Relaxed structures: Sn4PtS3Se7

Sheets with different numbers of layers were taken from layered Sn4PtS3Se7, stacked as in the bulk. Each sheet stands free in vacuum, and its atoms and in-plane lattice relaxed.

Sn4PtS3Se7 (Cm), relaxed in rVV10:
{"group": "Cm", "cell": {"a": 13.529, "b": 3.859, "c": 14.473, "beta": 96.11}, "sites": [["Pt", "2a", 0.4991, 0.5, 0.9999], ["S", "2a", 0.059, 0.5, 0.1002], ["S", "2a", 0.1545, 0, 0.928], ["S", "2a", 0.3684, 0, 0.5154], ["Se", "2a", 0.0288, 0, 0.6803], ["Se", "2a", 0.1271, 0.5, 0.4831], ["Se", "2a", 0.2238, 0, 0.2715], ["Se", "2a", 0.2832, 0.5, 0.7321], ["Se", "2a", 0.334, 0.5, 0.0698], ["Se", "2a", 0.4315, 0, 0.8948], ["Se", "2a", 0.4783, 0.5, 0.3212], ["Sn", "2a", 0.1025, 0.5, 0.8066], ["Sn", "2a", 0.2079, 0, 0.6039], ["Sn", "2a", 0.2993, 0.5, 0.3981], ["Sn", "2a", 0.4025, 0, 0.195]]}

A sheet of Sn4PtS3Se7 (Cm), 1 layer, relaxed in r2SCAN+rVV10:
15
Lattice="16.2342 -0.0015 0 -0.4324 3.7235 0 0 0 16.3946" pbc="T T F"
Se 4.237 0.492 6.581
Se 10.726 1.246 6.607
Se 7.269 2.731 6.591
Se 0.704 1.969 6.739
Se 13.795 3.489 6.653
Pt -0.001 0 8.119
Sn 6.398 0.743 8.172
Sn 12.874 1.495 8.194
Sn 2.935 2.228 8.198
Sn 9.408 2.979 8.205
S 15.128 1.757 9.395
S 1.951 0.227 9.508
S 8.531 0.991 9.624
Se 5.084 2.477 9.785
Se 11.574 3.231 9.809

A sheet of Sn4PtS3Se7 (Cm), 1 layer, relaxed in rVV10:
15
Lattice="16.5741 -0.0014 0 -0.4415 3.8012 0 0 0 16.3946" pbc="T T F"
Se 4.328 0.503 6.542
Se 10.952 1.272 6.573
Se 7.423 2.788 6.556
Se 14.087 3.562 6.623
Se 0.714 2.009 6.707
Pt 0 0 8.117
Sn 6.534 0.759 8.174
Sn 13.144 1.527 8.199
Sn 2.996 2.274 8.198
Sn 9.604 3.042 8.211
S 15.452 1.794 9.416
S 1.984 0.23 9.529
S 8.706 1.011 9.658
Se 5.189 2.529 9.826
Se 11.816 3.299 9.854

A sheet of Sn4PtS3Se7 (Cm), 2 layers, relaxed in r2SCAN+rVV10:
30
Lattice="16.2537 -0.0024 0 -0.4332 3.7298 0 0 0 22.2544" pbc="T T F"
Se 4.219 0.49 6.494
Se 10.732 1.246 6.459
Se 7.247 2.732 6.467
Se 13.821 3.495 6.546
Se 0.693 1.971 6.662
Pt 15.808 3.726 8.04
Sn 6.396 0.743 8.06
Sn 12.878 1.496 8.065
Sn 2.923 2.229 8.117
Sn 9.406 2.982 8.052
S 15.123 1.756 9.309
S 1.94 0.225 9.429
S 8.542 0.992 9.484
Se 5.084 2.48 9.685
Se 11.566 3.233 9.661
Se 10.743 1.248 12.607
Se 1.049 2.012 12.591
Se 7.323 2.74 12.583
Se 13.796 3.492 12.558
Se 4.198 0.487 12.689
Sn 0.133 0.015 14.131
Pt 3.054 2.245 14.063
Sn 6.426 0.746 14.173
Sn 12.916 1.5 14.17
Sn 9.464 2.989 14.204
S 2.381 0.277 15.337
S 4.995 2.47 15.465
S 11.624 3.24 15.609
Se 8.564 0.995 15.798
Se 15.089 1.752 15.753

A sheet of Sn4PtS3Se7 (Cm), 2 layers, relaxed in rVV10:
30
Lattice="16.6382 -0.0026 0 -0.4434 3.8183 0 0 0 22.2544" pbc="T T F"
Se 4.335 0.503 6.547
Se 11.001 1.278 6.504
Se 7.422 2.797 6.521
Se 14.175 3.581 6.618
Se 0.708 2.017 6.736
Pt 0.002 0 8.147
Sn 9.639 3.054 8.129
Sn 6.562 0.762 8.155
Sn 13.198 1.533 8.156
Sn 3.002 2.283 8.203
S 15.5 1.8 9.434
S 1.994 0.232 9.544
S 8.758 1.017 9.595
Se 5.205 2.539 9.819
Se 11.846 3.311 9.784
Se 14.127 3.576 12.42
Se 10.969 1.274 12.5
Se 1.061 2.058 12.468
Se 7.497 2.806 12.471
Se 4.275 0.496 12.558
Sn 0.131 0.015 14.045
Pt 3.112 2.296 13.959
Sn 6.563 0.762 14.083
Sn 13.212 1.534 14.066
Sn 9.68 3.059 14.148
S 2.436 0.283 15.258
S 5.085 2.525 15.384
S 11.904 3.317 15.545
Se 15.427 1.792 15.696
Se 8.744 1.016 15.767
